Computed properties of YZn2O6 (P-31m)

This crystal was derived from YMn2O6 (P-31m) by replacing Mn by Zn.

r2SCAN: meta-GGA DFT (VASP), gave the structure
PBEsol: plane-wave DFT (VASP), relaxed for itself
PET-OMat-S: machine-learned potential, relaxed for itself
WC: all-electron DFT with the Wu-Cohen GGA (FLEUR), at the r2SCAN geometry

Computing times, on virtual CPUs of a shared Intel Xeon server
Method | k-points | One run
r2SCAN (VASP) | 7×7×6 | not given
PBEsol (VASP) | 7×7×6 | not given
WC (FLEUR) | 7×7×6 | 4.9 min on 6 CPUs
TPSS (VASP) | 7×7×6 | not given
TASK (VASP) | 7×7×6 | not given
PET-OMat-S | n/a | under 1 s on 1 CPU
One run is the wall time to compute the 9-atom cell from scratch, at fixed geometry with those k-points, plus any analysis of its bands, orbitals and charges, which differs between methods.

Optical values are for the mean permittivity over polarisations, from direct transitions, broadened by 0.1 eV or more, and lack excitons, local fields and phonons. They have a k-mesh of their own (10×10×8), which can leave them a few per cent off. Free electrons have Gaussian fillings of 0.2 eV here, and an assumed damping of 0.1 eV. In tests on known metals, the reflectance of orange or red light was typically 5 points off, but up to 30 in coloured ones such as copper and gold. In tests on known crystals, the index and extinction at 193 nm were typically 0.1 off, and at times 0.6. The density of states is a broadened average over interpolated bands, and can be 20% or more from the value at the Fermi level itself.

data_YZn2O6
_symmetry_space_group_name_H-M 'P-31m'
_symmetry_Int_Tables_number 162
_cell_length_a 4.986
_cell_length_b 4.986
_cell_length_c 4.964
_cell_angle_alpha 90
_cell_angle_beta 90
_cell_angle_gamma 120
loop_
_atom_site_label
_atom_site_fract_x
_atom_site_fract_y
_atom_site_fract_z
O1 0 0.3724 0.2712
Zn1 0.3333 0.6667 0.5
Y1 0 0 0

Formation energy (eV/atom): r2SCAN gives −1.134, PBEsol gives −1.056
Volume per atom (Å³): r2SCAN gives 11.88, PBEsol gives 11.79, PET-OMat-S gives 12.68
Reflectance at 589 nm (%): r2SCAN gives 58.9, PBEsol gives 59.4
Refractive index at 589 nm: r2SCAN gives 1.37, PBEsol gives 1.28
Extinction coefficient at 193 nm: r2SCAN gives 0.13, PBEsol gives 0.29
Density of states at E_F (states/eV per atom): r2SCAN gives 1.30, PBEsol gives 1.47, WC gives 1.41

It has no band gap in r2SCAN, and the states at the Fermi level are mainly O p.

At 0 K, PET-OMat-S finds it unstable against strain.